Relaxed structures: TaPtTe4

In TaPtTe4, every Pt atom was replaced by Zr, Mo or Sn. Each began in the structure of TaPtTe4, and the atoms and the lattice relaxed within its symmetry.

TaPtTe4 (P2/m), unstable to distortion according to a learned potential, relaxed in r2SCAN+rVV10:
{"group": "P2/m", "cell": {"a": 6.196, "b": 3.879, "c": 6.904, "beta": 90.63}, "sites": [["Pt", "1f", 0, 0.5, 0.5], ["Ta", "1a", 0, 0, 0], ["Te", "2m", 0.2421, 0, 0.3385], ["Te", "2n", 0.2605, 0.5, 0.8268]]}

TaPtTe4 (P2/m), unstable to distortion according to a learned potential, relaxed in rVV10:
{"group": "P2/m", "cell": {"a": 6.158, "b": 3.951, "c": 7.062, "beta": 90.76}, "sites": [["Pt", "1f", 0, 0.5, 0.5], ["Ta", "1a", 0, 0, 0], ["Te", "2m", 0.2465, 0, 0.3375], ["Te", "2n", 0.2663, 0.5, 0.8306]]}

TaZrTe4 (P2/m), relaxed in r2SCAN+rVV10:
{"group": "P2/m", "cell": {"a": 6.635, "b": 3.824, "c": 6.808, "beta": 90.07}, "sites": [["Ta", "1a", 0, 0, 0], ["Te", "2m", 0.3245, 0, 0.7337], ["Te", "2n", 0.159, 0.5, 0.2604], ["Zr", "1e", 0.5, 0.5, 0]]}

TaZrTe4 (P2/m), relaxed in rVV10:
{"group": "P2/m", "cell": {"a": 6.709, "b": 3.871, "c": 6.828, "beta": 90.11}, "sites": [["Ta", "1a", 0, 0, 0], ["Te", "2m", 0.3253, 0, 0.7303], ["Te", "2n", 0.1597, 0.5, 0.2641], ["Zr", "1e", 0.5, 0.5, 0]]}

TaMoTe4 (P2/m), unstable to distortion according to a learned potential, relaxed in rVV10:
{"group": "P2/m", "cell": {"a": 6.377, "b": 3.68, "c": 7.019, "beta": 90.01}, "sites": [["Mo", "1e", 0.5, 0.5, 0], ["Ta", "1a", 0, 0, 0], ["Te", "2m", 0.3367, 0, 0.7414], ["Te", "2n", 0.169, 0.5, 0.2632]]}

TaSnTe4 (P2/m), relaxed in r2SCAN+rVV10:
{"group": "P2/m", "cell": {"a": 6.561, "b": 3.816, "c": 7.388, "beta": 92.56}, "sites": [["Sn", "1f", 0, 0.5, 0.5], ["Ta", "1a", 0, 0, 0], ["Te", "2m", 0.2622, 0, 0.3066], ["Te", "2n", 0.2558, 0.5, 0.8502]]}

TaZrTe4 (P2/m), held on the lattice of TaPtTe4, relaxed in r2SCAN+rVV10:
{"group": "P2/m", "cell": {"a": 6.197, "b": 3.879, "c": 6.904, "beta": 90.64}, "sites": [["Ta", "1a", 0, 0, 0], ["Te", "2m", 0.2798, 0, 0.3237], ["Te", "2n", 0.2736, 0.5, 0.8426], ["Zr", "1f", 0, 0.5, 0.5]]}

TaZrTe4 (P2/m), held on the lattice of TaPtTe4, relaxed in rVV10:
{"group": "P2/m", "cell": {"a": 6.157, "b": 3.951, "c": 7.062, "beta": 90.77}, "sites": [["Ta", "1a", 0, 0, 0], ["Te", "2m", 0.2817, 0, 0.3244], ["Te", "2n", 0.2756, 0.5, 0.8422], ["Zr", "1f", 0, 0.5, 0.5]]}
